Relaxed structures: BaPdIn

Films of BaPdIn were cut with (001) or (110) faces. Each has the bulk's composition, and bare surfaces. Indices refer to the conventional cell of the ordered crystal (P213). The in-plane lattice was held at the bulk's, and all atoms relaxed.

BaPdIn (P213), relaxed in PBEsol:
{"group": "P2_13", "cell": {"a": 7.139}, "sites": [["Ba", "4a", 0.0793, 0.0793, 0.0793], ["In", "4a", 0.0923, 0.5923, 0.9077], ["Pd", "4a", 0.1827, 0.3173, 0.6827]]}

BaPdIn (P213), relaxed in r2SCAN+SOC:
{"group": "P2_13", "cell": {"a": 7.224}, "sites": [["Ba", "4a", 0.081, 0.081, 0.081], ["In", "4a", 0.093, 0.593, 0.907], ["Pd", "4a", 0.1774, 0.3226, 0.6774]]}

The (001) surface of BaPdIn (P213), 10.7 Å film, relaxed in r2SCAN:
18
Lattice="7.2262 0 0 0 7.2262 0 0 0 22.7479" pbc="T T F"
Pd 1.266 1.555 6.84
In 6.518 3.179 7.227
Ba 3.021 4.045 7.172
In 3.05 0.488 8.403
Ba 6.639 6.734 8.407
Pd 4.849 2.309 9.062
Pd 2.298 5.828 10.061
Ba 0.628 3.021 10.737
In 4.328 4.28 10.715
Ba 4.241 0.592 12.01
In 0.715 6.559 12.033
Pd 5.911 5.011 12.687
Pd 1.236 1.304 13.686
In 6.663 3.125 14.344
Ba 3.026 4.105 14.341
In 2.905 0.434 15.521
Ba 6.634 6.794 15.575
Pd 4.879 2.058 15.908

The (001) surface of BaPdIn (P213), 10.7 Å film, relaxed in PBEsol:
18
Lattice="7.1394 0 0 0 7.1394 0 0 0 22.7479" pbc="T T F"
Pd 1.253 1.526 6.844
In 6.464 3.171 7.301
Ba 2.989 3.969 7.266
In 3.013 0.468 8.423
Ba 6.576 6.666 8.432
Pd 4.825 2.241 9.125
Pd 2.216 5.713 10.031
In 4.27 4.236 10.722
Ba 0.6 2.989 10.778
Ba 4.17 0.58 11.97
In 0.7 6.473 12.026
Pd 5.785 4.996 12.717
Pd 1.256 1.329 13.623
In 6.583 3.101 14.325
Ba 3.006 4.043 14.315
In 2.894 0.398 15.447
Ba 6.559 6.74 15.482
Pd 4.823 2.044 15.904

The (001) surface of BaPdIn (P213), 10.7 Å film, relaxed in r2SCAN+SOC:
18
Lattice="7.2237 0 0 0 7.2237 0 0 0 22.7479" pbc="T T F"
Pd 1.265 1.555 6.841
In 6.517 3.18 7.228
Ba 3.02 4.046 7.172
In 3.048 0.489 8.405
Ba 6.636 6.732 8.409
Pd 4.847 2.31 9.061
Pd 2.299 5.827 10.062
Ba 0.629 3.019 10.736
In 4.326 4.278 10.716
Ba 4.241 0.592 12.012
In 0.714 6.557 12.032
Pd 5.911 5.008 12.686
Pd 1.236 1.302 13.686
In 6.66 3.123 14.343
Ba 3.024 4.104 14.339
In 2.905 0.432 15.52
Ba 6.632 6.789 15.575
Pd 4.877 2.057 15.906

The (110) surface of BaPdIn (P213), 10.1 Å film, relaxed in r2SCAN:
24
Lattice="7.2262 0 0 0 10.2193 0 0 0 22.1743" pbc="T T F"
Ba 3.018 7.736 6.647
In 6.519 6.535 7.224
Ba 4.129 3.263 7.28
Pd 2.266 0.689 7.611
Pd 1.406 5.197 7.94
In 0.595 2.693 8.09
In 4.421 10.165 8.877
Pd 4.913 7.569 9.042
Pd 5.921 1.928 9.733
Ba 0.579 9.421 9.734
In 2.942 6.022 9.895
Ba 6.647 5.15 10.711
Ba 3.034 2.515 11.463
In 6.556 1.642 12.28
Pd 2.308 5.736 12.441
Ba 4.192 8.463 12.44
Pd 1.3 0.095 13.133
In 0.808 7.719 13.297
In 4.208 4.972 14.085
Pd 5.02 2.468 14.235
Pd 5.879 6.976 14.563
Ba 0.516 4.401 14.894
In 2.906 1.13 14.95
Ba 6.631 10.147 15.527

The (110) surface of BaPdIn (P213), 10.1 Å film, relaxed in PBEsol:
24
Lattice="7.1394 0 0 0 10.0966 0 0 0 22.1743" pbc="T T F"
Ba 3.004 7.632 6.735
Ba 4.046 3.227 7.333
In 6.461 6.456 7.285
Pd 2.217 0.632 7.602
Pd 1.438 5.114 7.941
In 0.57 2.637 8.076
In 4.352 10.055 8.917
Pd 4.889 7.488 9.118
Pd 5.807 1.968 9.736
Ba 0.574 9.324 9.756
In 2.906 5.955 9.925
Ba 6.573 5.072 10.696
Ba 3.003 2.5 11.478
In 6.475 1.617 12.249
Pd 2.238 5.605 12.439
Ba 4.143 8.345 12.419
Pd 1.319 0.084 13.057
In 0.782 7.614 13.257
In 4.14 4.935 14.098
Pd 5.008 2.458 14.233
Pd 5.787 6.941 14.572
Ba 0.476 4.346 14.841
In 2.891 1.116 14.889
Ba 6.573 10.037 15.439

The (110) surface of BaPdIn (P213), 10.1 Å film, relaxed in r2SCAN+SOC:
24
Lattice="7.2237 0 0 0 10.2158 0 0 0 22.1743" pbc="T T F"
Ba 3.015 7.735 6.645
In 6.516 6.534 7.226
Ba 4.131 3.265 7.281
Pd 2.268 0.69 7.612
Pd 1.405 5.195 7.938
In 0.597 2.692 8.091
In 4.418 10.164 8.881
Pd 4.907 7.567 9.04
Pd 5.923 1.927 9.734
Ba 0.578 9.415 9.733
In 2.94 6.017 9.894
Ba 6.643 5.15 10.709
Ba 3.031 2.512 11.465
In 6.552 1.645 12.28
Pd 2.311 5.735 12.44
Ba 4.19 8.463 12.442
Pd 1.295 0.094 13.134
In 0.806 7.714 13.293
In 4.209 4.97 14.084
Pd 5.017 2.467 14.236
Pd 5.88 6.972 14.563
In 2.904 1.128 14.948
Ba 0.519 4.397 14.894
Ba 6.627 10.143 15.529
